Relaxed structures: ZrTaSe2Te2

One point defect at a time was put into ZrTaSe2Te2: Ta-on-Te antisite; Te interstitial. The perfect cell has 24 atoms. Its lattice was held, and the atoms relaxed.

A neutral Ta-on-Te antisite in ZrTaSe2Te2 (P-3m1), 24-atom cell, relaxed in r2SCAN+D3(BJ):
{"group": "P3m1", "cell": {"a": 7.471, "c": 12.98}, "sites": [["Se", "1a", 0, 0, 0.3849], ["Se", "1c", "2/3", "1/3", 0.6309], ["Se", "3d", 0.006, 0.503, 0.3888], ["Se", "3d", 0.162, 0.324, 0.6373], ["Ta", "1a", 0, 0, 0.8391], ["Ta", "1b", "1/3", "2/3", 0.9906], ["Ta", "3d", 0.2853, 0.1427, 0.985], ["Te", "1c", "2/3", "1/3", 0.1097], ["Te", "3d", 0.0003, 0.5001, 0.8578], ["Te", "3d", 0.1689, 0.3379, 0.1325], ["Zr", "1b", "1/3", "2/3", 0.5164], ["Zr", "3d", 0.334, 0.167, 0.508]]}

A neutral Ta-on-Te antisite in ZrTaSe2Te2 (P-3m1), 24-atom cell, relaxed in rVV10:
{"group": "P3m1", "cell": {"a": 7.562, "c": 13.028}, "sites": [["Se", "1a", 0, 0, 0.3812], ["Se", "1c", "2/3", "1/3", 0.6307], ["Se", "3d", 0.005, 0.5025, 0.3846], ["Se", "3d", 0.1624, 0.3249, 0.6367], ["Ta", "1a", 0, 0, 0.8386], ["Ta", "1b", "1/3", "2/3", 0.9934], ["Ta", "3d", 0.2831, 0.1416, 0.9869], ["Te", "1c", "2/3", "1/3", 0.1133], ["Te", "3d", 0.169, 0.3379, 0.1374], ["Te", "3d", 0.5001, 0.0002, 0.8584], ["Zr", "1b", "1/3", "2/3", 0.5131], ["Zr", "3d", 0.334, 0.167, 0.506]]}

A neutral Te interstitial in ZrTaSe2Te2 (P-3m1), 24-atom cell, relaxed in r2SCAN+D3(BJ):
{"group": "P3m1", "cell": {"a": 7.471, "c": 12.98}, "sites": [["Se", "1b", "1/3", "2/3", 0.634], ["Se", "1c", "2/3", "1/3", 0.3863], ["Se", "3d", 0.168, 0.3359, 0.3931], ["Se", "3d", 0.3377, 0.1688, 0.6361], ["Ta", "1a", 0, 0, 0.987], ["Ta", "3d", 0.078, 0.539, 0.9902], ["Te", "1a", 0, 0, 0.2269], ["Te", "1b", "1/3", "2/3", 0.1601], ["Te", "1c", "2/3", "1/3", 0.8963], ["Te", "3d", 0.1635, 0.327, 0.8436], ["Te", "3d", 0.3643, 0.1822, 0.1065], ["Zr", "1a", 0, 0, 0.5199], ["Zr", "3d", 0.5014, 0.0029, 0.5128]]}

A neutral Te interstitial in ZrTaSe2Te2 (P-3m1), 24-atom cell, relaxed in rVV10:
{"group": "P3m1", "cell": {"a": 7.562, "c": 13.028}, "sites": [["Se", "1b", "1/3", "2/3", 0.6354], ["Se", "1c", "2/3", "1/3", 0.3841], ["Se", "3d", 0.1692, 0.3384, 0.392], ["Se", "3d", 0.3378, 0.1689, 0.6376], ["Ta", "1a", 0, 0, 0.9876], ["Ta", "3d", 0.0771, 0.5386, 0.9896], ["Te", "1a", 0, 0, 0.2302], ["Te", "1b", "1/3", "2/3", 0.1618], ["Te", "1c", "2/3", "1/3", 0.8917], ["Te", "3d", 0.1633, 0.3267, 0.8417], ["Te", "3d", 0.3662, 0.1831, 0.1084], ["Zr", "1a", 0, 0, 0.5199], ["Zr", "3d", 0.5019, 0.0038, 0.5127]]}
